Ti4Nb2CN (P-3m1)

This crystal was built from Ti4V2CN (P-3m1; itself made from Ti4Al2CN by substitution) by replacing V by Nb.

Method
We optimised the atoms and lattice with plane-wave r2SCAN in VASP, keeping the symmetry. For comparison we relaxed it with LDA (VASP) and the machine-learned potential PET-OMat-S.

Computing times, on virtual CPUs of a shared server
Method | k-points | One run
r2SCAN (VASP) | 14×14×3 | not given
r2SCAN (GPAW) | 14×14×3 | 9.9 min on 8 CPUs
LDA (VASP) | 14×14×3 | not given
r2SCAN+rVV10 (VASP) | 14×14×3 | not given
PET-OMat-S | n/a | under 1 s on 1 CPU
One run is the wall time to compute the 8-atom cell from scratch, at fixed geometry with those k-points, plus any analysis of its bands, orbitals and charges, which differs between methods.

A machine-learned potential finds that this structure, once disturbed, distorts and gains at least 8 meV per atom. The density of states is a broadened average over interpolated bands, and can be 20% or more from the value at the Fermi level itself. The formation energy's elemental references include diamond-cubic C.

Structure
The crystal is trigonal (P-3m1). Its primitive cell in POSCAR format:
Ti4Nb2CN
1.0
2.9796 0 0
-1.4898 2.5804 0
0 0 14.7225
C N Ti Nb
1 1 4 2
Direct
0 0 0
0 0 0.5
0.6667 0.3333 0.4197
0.3333 0.6667 0.5803
0.3333 0.6667 0.9182
0.6667 0.3333 0.0818
0.6667 0.3333 0.7474
0.3333 0.6667 0.2526

Properties
Property | r2SCAN | LDA | PET-OMat-S
Formation energy (eV/atom) | n/a | −0.778 | −0.674
Volume per atom (Å³) | 14.15 | 13.43 | 14.29
Density of states at E_F (states/eV per atom) | 0.93 | 0.94 | n/a

It has no band gap in r2SCAN, and the states at the Fermi level are mainly Ti d and Nb d.

Stability
At 0 K, PET-OMat-S finds a vibration that is very soft or unstable.